Relaxed structures: LiN3

In LiN3, one Li atom in 12 was replaced by Na or Mg. All runs used one cell of 48 atoms, in which the atoms and the lattice relaxed.

LiN3 (C2/m), relaxed in r2SCAN:
{"group": "C2/m", "cell": {"a": 5.541, "b": 3.295, "c": 4.849, "beta": 105.02}, "sites": [["Li", "2a", 0, 0, 0], ["N", "2d", 0, 0.5, 0.5], ["N", "4i", 0.1151, 0.5, 0.7395]]}

LiN3 (C2/m), relaxed in r2SCAN+D3(BJ):
{"group": "C2/m", "cell": {"a": 5.487, "b": 3.266, "c": 4.83, "beta": 104.66}, "sites": [["Li", "2a", 0, 0, 0], ["N", "2d", 0, 0.5, 0.5], ["N", "4i", 0.1159, 0.5, 0.7394]]}

Na substituting for Li in LiN3 (C2/m), 1 in 12, relaxed in r2SCAN:
{"group": "C2/m", "cell": {"a": 12.482, "b": 9.966, "c": 9.902, "beta": 121.24}, "sites": [["Li", "2d", 0, 0.5, 0.5], ["Li", "4g", 0, 0.3371, 0], ["Li", "4h", 0, 0.1649, 0.5], ["Li", "4i", 0.2497, 0, 0.7511], ["Li", "8j", 0.2458, 0.3311, 0.7451], ["N", "4i", 0.1217, 0.5, 0.9919], ["N", "4i", 0.1231, 0, 0.4974], ["N", "4i", 0.1246, 0.5, 0.8754], ["N", "4i", 0.1276, 0.5, 0.7591], ["N", "4i", 0.1322, 0, 0.3856], ["N", "4i", 0.141, 0, 0.2735], ["N", "8j", 0.1196, 0.3322, 0.4893], ["N", "8j", 0.1236, 0.3326, 0.3736], ["N", "8j", 0.1272, 0.1659, 0.7557], ["N", "8j", 0.1275, 0.3329, 0.2579], ["N", "8j", 0.1279, 0.1717, 0.8744], ["N", "8j", 0.1292, 0.1779, 0.9933], ["Na", "2a", 0, 0, 0]]}

Na substituting for Li in LiN3 (C2/m), 1 in 12, relaxed in PBEsol:
{"group": "C2/m", "cell": {"a": 12.485, "b": 9.972, "c": 9.885, "beta": 121.41}, "sites": [["Li", "2d", 0, 0.5, 0.5], ["Li", "4g", 0, 0.3376, 0], ["Li", "4h", 0, 0.1645, 0.5], ["Li", "4i", 0.2497, 0, 0.751], ["Li", "8j", 0.2454, 0.3309, 0.7448], ["N", "4i", 0.1209, 0.5, 0.9923], ["N", "4i", 0.1219, 0, 0.497], ["N", "4i", 0.1244, 0.5, 0.8756], ["N", "4i", 0.128, 0.5, 0.759], ["N", "4i", 0.1327, 0, 0.3856], ["N", "4i", 0.1432, 0, 0.2742], ["N", "8j", 0.1187, 0.3322, 0.4895], ["N", "8j", 0.1234, 0.3326, 0.3737], ["N", "8j", 0.128, 0.3328, 0.2577], ["N", "8j", 0.1281, 0.1654, 0.7552], ["N", "8j", 0.1284, 0.1721, 0.8744], ["N", "8j", 0.1292, 0.1791, 0.9937], ["Na", "2a", 0, 0, 0]]}

Na substituting for Li in LiN3 (C2/m), 1 in 12, relaxed in r2SCAN+D3(BJ):
{"group": "C2/m", "cell": {"a": 12.367, "b": 9.883, "c": 9.885, "beta": 121.44}, "sites": [["Li", "2d", 0, 0.5, 0.5], ["Li", "4g", 0, 0.3366, 0], ["Li", "4h", 0, 0.1649, 0.5], ["Li", "4i", 0.2495, 0, 0.7514], ["Li", "8j", 0.2459, 0.3311, 0.7454], ["N", "4i", 0.1226, 0.5, 0.9925], ["N", "4i", 0.1239, 0, 0.4983], ["N", "4i", 0.1247, 0.5, 0.8754], ["N", "4i", 0.127, 0.5, 0.7585], ["N", "4i", 0.1322, 0, 0.3857], ["N", "4i", 0.14, 0, 0.2728], ["N", "8j", 0.1204, 0.3321, 0.4898], ["N", "8j", 0.1236, 0.3325, 0.3735], ["N", "8j", 0.1263, 0.1656, 0.755], ["N", "8j", 0.1268, 0.3328, 0.2571], ["N", "8j", 0.1277, 0.1715, 0.8743], ["N", "8j", 0.1299, 0.178, 0.9939], ["Na", "2a", 0, 0, 0]]}

Na substituting for Li in LiN3 (C2/m), 1 in 12, relaxed in HSE06:
{"group": "C2/m", "cell": {"a": 12.85, "b": 10.11, "c": 9.851, "beta": 121.62}, "sites": [["Li", "2d", 0, 0.5, 0.5], ["Li", "4g", 0, 0.3385, 0], ["Li", "4h", 0, 0.1642, 0.5], ["Li", "4i", 0.2489, 0, 0.7504], ["Li", "8j", 0.2452, 0.3303, 0.7443], ["N", "4i", 0.1174, 0.5, 0.989], ["N", "4i", 0.1185, 0, 0.4929], ["N", "4i", 0.124, 0.5, 0.8756], ["N", "4i", 0.1308, 0.5, 0.7623], ["N", "4i", 0.1327, 0, 0.3855], ["N", "4i", 0.1468, 0, 0.2781], ["N", "8j", 0.1153, 0.3318, 0.4861], ["N", "8j", 0.1232, 0.3322, 0.3737], ["N", "8j", 0.1256, 0.178, 0.9899], ["N", "8j", 0.1287, 0.1716, 0.8741], ["N", "8j", 0.1312, 0.3326, 0.2612], ["N", "8j", 0.132, 0.1653, 0.7583], ["Na", "2a", 0, 0, 0]]}

Mg substituting for Li in LiN3 (C2/m), 1 in 12, spin-polarized, relaxed in r2SCAN:
{"group": "C2/m", "cell": {"a": 12.713, "b": 9.814, "c": 9.833, "beta": 122.38}, "sites": [["Li", "2d", 0, 0.5, 0.5], ["Li", "4g", 0, 0.3374, 0], ["Li", "4h", 0, 0.1668, 0.5], ["Li", "4i", 0.2497, 0.5, 0.2507], ["Li", "8j", 0.2462, 0.3321, 0.7463], ["Mg", "2a", 0, 0, 0], ["N", "4i", 0.1192, 0.5, 0.9913], ["N", "4i", 0.1202, 0, 0.4862], ["N", "4i", 0.1235, 0.5, 0.8751], ["N", "4i", 0.1279, 0, 0.3727], ["N", "4i", 0.1281, 0.5, 0.7593], ["N", "4i", 0.1339, 0, 0.2564], ["N", "8j", 0.116, 0.1599, 0.9885], ["N", "8j", 0.1185, 0.3326, 0.4899], ["N", "8j", 0.1241, 0.3329, 0.3747], ["N", "8j", 0.1255, 0.1646, 0.8751], ["N", "8j", 0.1297, 0.3331, 0.2596], ["N", "8j", 0.133, 0.1672, 0.7613]]}

Mg substituting for Li in LiN3 (C2/m), 1 in 12, spin-polarized, relaxed in PBEsol:
{"group": "C2/m", "cell": {"a": 12.749, "b": 9.81, "c": 9.812, "beta": 122.58}, "sites": [["Li", "2d", 0, 0.5, 0.5], ["Li", "4g", 0, 0.3384, 0], ["Li", "4h", 0, 0.1682, 0.5], ["Li", "4i", 0.2493, 0.5, 0.2506], ["Li", "8j", 0.246, 0.3319, 0.7459], ["Mg", "2a", 0, 0, 0], ["N", "4i", 0.1183, 0.5, 0.9911], ["N", "4i", 0.1213, 0, 0.4891], ["N", "4i", 0.1237, 0.5, 0.8748], ["N", "4i", 0.1282, 0, 0.3743], ["N", "4i", 0.1293, 0.5, 0.7589], ["N", "4i", 0.1339, 0, 0.2571], ["N", "8j", 0.116, 0.1599, 0.9894], ["N", "8j", 0.1175, 0.3325, 0.4897], ["N", "8j", 0.1239, 0.3329, 0.3743], ["N", "8j", 0.1256, 0.1649, 0.8753], ["N", "8j", 0.1303, 0.3333, 0.259], ["N", "8j", 0.1335, 0.1681, 0.7612]]}

Mg substituting for Li in LiN3 (C2/m), 1 in 12, spin-polarized, relaxed in r2SCAN+D3(BJ):
{"group": "C2/m", "cell": {"a": 12.611, "b": 9.729, "c": 9.82, "beta": 122.58}, "sites": [["Li", "2d", 0, 0.5, 0.5], ["Li", "4g", 0, 0.3371, 0], ["Li", "4h", 0, 0.1665, 0.5], ["Li", "4i", 0.2493, 0.5, 0.2505], ["Li", "8j", 0.2459, 0.3316, 0.7463], ["Mg", "2a", 0, 0, 0], ["N", "4i", 0.12, 0.5, 0.9918], ["N", "4i", 0.1206, 0, 0.4874], ["N", "4i", 0.1237, 0.5, 0.8749], ["N", "4i", 0.1276, 0.5, 0.7585], ["N", "4i", 0.1279, 0, 0.3734], ["N", "4i", 0.1335, 0, 0.2568], ["N", "8j", 0.1169, 0.1607, 0.9896], ["N", "8j", 0.1191, 0.3322, 0.4903], ["N", "8j", 0.1241, 0.3327, 0.3746], ["N", "8j", 0.1257, 0.1655, 0.8754], ["N", "8j", 0.1292, 0.3331, 0.259], ["N", "8j", 0.1323, 0.168, 0.7608]]}
